Ru5Cu (P-62m)

This crystal was built from Ru5Pt (P-62m) by replacing Pt by Cu.

The geometry is from r2SCAN (500 eV cutoff) under symmetry constraints. Values from the hybrid HSE06 follow a separate relaxation.

Computing times, on virtual CPUs of a shared Intel Xeon server
Method | k-points | One run
r2SCAN | 9×9×8 | 85 s on 1 CPU
r2SCAN+SOC | 9×9×8 | 4 min on 4 CPUs
HSE06 | 7×7×7 | 2.1 min on 4 CPUs
One run is the wall time to compute the 6-atom cell from scratch, at fixed geometry with those k-points, plus any analysis of its bands, orbitals and charges, which differs between methods.

The plasma energy is the unscreened one, from the bands' slopes on the Fermi surface, which was sampled on a fine grid of its own, and not on the k-mesh. It is not the plasmon's energy, which is shifted by transitions between bands. Among metals that have been measured, Drude fits to optical data mostly come within 10% of such values for simple and noble metals. They are up to about 40% lower for transition metals and their compounds, and lower still for strongly correlated ones. The mean over directions is a root mean square. The resistivity is only the part that phonons cause in a perfect, ordered crystal, by the Boltzmann equation with harmonic phonons and no thermal expansion. In tests, half of 74 compounds measured 1.1 to 2 times r2SCAN's value, or 1.2 to 2.1 times PBEsol's, in part from their defects. A quarter measured more, carbides often several times as much, and a few about a third less than was computed. The mean over directions is the inverse of the mean conductivity, and is near a polycrystal's value. HSE06 tends to make a metal's bands too wide and its moments too large, so a GGA is often nearer to measurement.

The crystal is hexagonal (P-62m). Its primitive cell in extended XYZ format, in Å:
6
Lattice="4.6286 0 0 -2.3143 4.0085 0 0 0 4.2742" pbc="T T T"
Ru 0 2.672 0
Ru 2.314 1.336 0
Ru 1.493 0 2.137
Ru 1.568 2.715 2.137
Ru -0.747 1.293 2.137
Cu 0 0 0

Property | Method and value
Formation energy (eV/atom) | r2SCAN gives 0.136, HSE06 gives 0.181
Volume per atom (Å³) | r2SCAN gives 13.22, HSE06 gives 12.99
Resistivity from phonons at 300 K (mean over directions), in μΩ cm | r2SCAN gives 27.0
Drude plasma energy (mean over directions), in eV | r2SCAN gives 4.39

It has no band gap in r2SCAN, and the states at the Fermi level are mainly Ru d. It has none in HSE06 either.

At 0 K, r2SCAN finds no imaginary vibration in a supercell of 162 atoms. In r2SCAN it is unstable against its elements.